Relaxed structures: ZrSnSSe3

Biaxial strain was applied to ZrSnSSe3 in the (0001) plane. Positive strain is tensile. Indices refer to the conventional cell of the ordered crystal (P3m1). The atoms and the rest of the lattice relaxed, so that the only stress is the imposed one.

ZrSnSSe3 (P3m1), -1% biaxial strain in the (0001) plane, relaxed in PBE+D3(BJ) (VASP):
{"group": "P3m1", "cell": {"a": 3.722, "c": 12.047}, "sites": [["S", "1a", 0, 0, 0.1235], ["Se", "1a", 0, 0, 0.634], ["Se", "1c", "2/3", "1/3", 0.3633], ["Se", "1c", "2/3", "1/3", 0.8723], ["Sn", "1b", "1/3", "2/3", 0.4986], ["Zr", "1b", "1/3", "2/3", 0.0081]]}

ZrSnSSe3 (P3m1), +1% biaxial strain in the (0001) plane, relaxed in PBE+D3(BJ) (VASP):
{"group": "P3m1", "cell": {"a": 3.797, "c": 11.905}, "sites": [["S", "1a", 0, 0, 0.1216], ["Se", "1a", 0, 0, 0.6338], ["Se", "1c", "2/3", "1/3", 0.364], ["Se", "1c", "2/3", "1/3", 0.8734], ["Sn", "1b", "1/3", "2/3", 0.4989], ["Zr", "1b", "1/3", "2/3", 0.0083]]}

ZrSnSSe3 (P3m1), +2% biaxial strain in the (0001) plane, relaxed in PBE+D3(BJ) (VASP):
{"group": "P3m1", "cell": {"a": 3.834, "c": 11.828}, "sites": [["S", "1a", 0, 0, 0.1206], ["Se", "1a", 0, 0, 0.6337], ["Se", "1c", "2/3", "1/3", 0.3643], ["Se", "1c", "2/3", "1/3", 0.8739], ["Sn", "1b", "1/3", "2/3", 0.499], ["Zr", "1b", "1/3", "2/3", 0.0083]]}

ZrSnSSe3 (P3m1), +2% biaxial strain in the (0001) plane, other dimensions held, relaxed in PBE+D3(BJ) (VASP):
{"group": "P3m1", "cell": {"a": 3.834, "c": 11.978}, "sites": [["S", "1a", 0, 0, 0.1192], ["Se", "1a", 0, 0, 0.6324], ["Se", "1c", "2/3", "1/3", 0.3658], ["Se", "1c", "2/3", "1/3", 0.8752], ["Sn", "1b", "1/3", "2/3", 0.4991], ["Zr", "1b", "1/3", "2/3", 0.0081]]}
